Relaxed structures: Nb2Mo2CN3

The amount of V in Nb2Mo2CN3 was varied, by putting it in place of one Nb atom (site 2 of 2) in cells of 32 and 16 atoms. In each cell the atoms and the lattice relaxed.

V substituting for Nb (site 2 of 2) in Nb2Mo2CN3 (P3m1), 12.5% V, relaxed in r2SCAN (VASP):
{"group": "P3m1", "cell": {"a": 5.829, "c": 11.431}, "sites": [["C", "1b", "1/3", "2/3", 0.8751], ["C", "3d", 0.3264, 0.1632, 0.8786], ["Mo", "1a", 0, 0, 0.2506], ["Mo", "1a", 0, 0, 0.4989], ["Mo", "3d", 0.0007, 0.5003, 0.252], ["Mo", "3d", 0.5092, 0.0185, 0.499], ["N", "1b", "1/3", "2/3", 0.6136], ["N", "1c", "2/3", "1/3", 0.1366], ["N", "1c", "2/3", "1/3", 0.3664], ["N", "3d", 0.1637, 0.3273, 0.1337], ["N", "3d", 0.1672, 0.3343, 0.3692], ["N", "3d", 0.3332, 0.1666, 0.6196], ["Nb", "1a", 0, 0, 0.7505], ["Nb", "3d", 0.0001, 0.5, 0.0009], ["Nb", "3d", 0.0015, 0.5007, 0.7499], ["V", "1a", 0, 0, 0.9993]]}

V substituting for Nb (site 2 of 2) in Nb2Mo2CN3 (P3m1), 12.5% V, relaxed in PBEsol (VASP):
{"group": "P3m1", "cell": {"a": 5.781, "c": 11.367}, "sites": [["C", "1b", "1/3", "2/3", 0.8745], ["C", "3d", 0.3253, 0.1626, 0.8781], ["Mo", "1a", 0, 0, 0.2506], ["Mo", "1a", 0, 0, 0.4984], ["Mo", "3d", 0.0001, 0.5, 0.2522], ["Mo", "3d", 0.5009, 0.0019, 0.4987], ["N", "1b", "1/3", "2/3", 0.6186], ["N", "1c", "2/3", "1/3", 0.1364], ["N", "1c", "2/3", "1/3", 0.3695], ["N", "3d", 0.164, 0.328, 0.1338], ["N", "3d", 0.1667, 0.3333, 0.369], ["N", "3d", 0.3329, 0.1664, 0.6184], ["Nb", "1a", 0, 0, 0.7496], ["Nb", "3d", 0.0001, 0.5, 0.0013], ["Nb", "3d", 0.0001, 0.5, 0.7493], ["V", "1a", 0, 0, 0.9998]]}

V substituting for Nb (site 2 of 2) in Nb2Mo2CN3 (P3m1), 25% V, relaxed in r2SCAN (VASP):
16
Lattice="0 2.5141 1.4515 0 -2.5141 1.4515 22.6927 0 0" pbc="T T T"
N 6.93 0 0
C 9.89 0 0
N 18.477 0 0
C 21.457 0 0
V 0.023 -0.838 1.452
Mo 2.732 -0.838 1.452
Mo 5.564 -0.838 1.452
Nb 8.441 -0.838 1.452
Nb 11.345 -0.838 1.452
Mo 14.272 -0.838 1.452
Mo 17.102 -0.838 1.452
Nb 19.972 -0.838 1.452
N 1.366 0.838 1.452
N 4.071 0.838 1.452
N 12.943 0.838 1.452
N 15.609 0.838 1.452

V substituting for Nb (site 2 of 2) in Nb2Mo2CN3 (P3m1), 25% V, relaxed in PBEsol (VASP):
16
Lattice="0 2.495 1.4405 0 -2.495 1.4405 22.5593 0 0" pbc="T T T"
N 6.895 0 0
C 9.831 0 0
N 18.368 0 0
C 21.32 0 0
V 0.025 -0.832 1.44
Mo 2.72 -0.832 1.44
Mo 5.53 -0.832 1.44
Nb 8.386 -0.832 1.44
Nb 11.286 -0.832 1.44
Mo 14.186 -0.832 1.44
Mo 16.994 -0.832 1.44
Nb 19.844 -0.832 1.44
N 1.364 0.832 1.44
N 4.06 0.832 1.44
N 12.859 0.832 1.44
N 15.527 0.832 1.44
